Ba6AlIn3O12 (Amm2)

Ba6AlIn3O12 was built from Ba3In2O6 (I4/mmm) by replacing 25% of the In by Al in an ordered pattern.

How was it computed?
Structure relaxed by r2SCAN in the program VASP. Also run on that structure: the hybrid HSE06 (VASP). Relaxed separately: PBEsol (VASP).

Computing times, on virtual CPUs of a shared Intel Xeon server
Method | k-points | One run
r2SCAN (VASP) | 4×4×4 | 3.3 min on 16 CPUs
PBEsol (VASP) | 4×4×4 | 3 min on 8 CPUs
r2SCANh (VASP) | 2×2×2 | 8 min on 12 CPUs
HSE06 (VASP) | 2×2×2 | 7.9 min on 12 CPUs
One run is the wall time to compute the 22-atom cell from scratch, at fixed geometry with those k-points, plus any analysis of its bands, orbitals and charges, which differs between methods.

A machine-learned potential finds that this structure, once disturbed, distorts and gains at least 7 meV per atom.

Where are the atoms?
data_Ba6AlIn3O12
_symmetry_space_group_name_H-M 'Amm2'
_symmetry_Int_Tables_number 38
_cell_length_a 5.825
_cell_length_b 5.825
_cell_length_c 21.69
_cell_angle_alpha 90
_cell_angle_beta 90
_cell_angle_gamma 90
loop_
_atom_site_label
_atom_site_fract_x
_atom_site_fract_y
_atom_site_fract_z
O1 0 0 0.6889
O2 0.5 0 0.197
O3 0.5 0 0.8006
O4 0 0 0.301
O5 0.2502 0.2503 0.4174
O6 0.2334 0.2666 0.0872
Al1 0 0 0.606
In1 0.5 0 0.1016
In2 0.5 0 0.8971
In3 0 0 0.3977
Ba1 0 0 0.0012
Ba2 0.5 0 0.5015
Ba3 0 0 0.8126
Ba4 0.5 0 0.3155
Ba5 0.5 0 0.6805
Ba6 0 0 0.1805

What does the calculation predict?
Method | Band gap (eV) | Formation energy (eV/atom) | Volume per atom (Å³) | Harmonic-mean electron mass (m_e)
r2SCAN | 1.34 | −2.599 | 16.73 | 0.427
HSE06 | 2.13 | n/a | n/a | n/a
PBEsol | 0.98 | −2.419 | 16.40 | n/a

In r2SCAN the gap is direct in this ordered cell; the valence edge is mainly O p; the conduction edge is mainly In s and O p.

What is known of its stability?
At 0 K, the machine-learned potential MACE-MPA-0 finds it unstable against strain.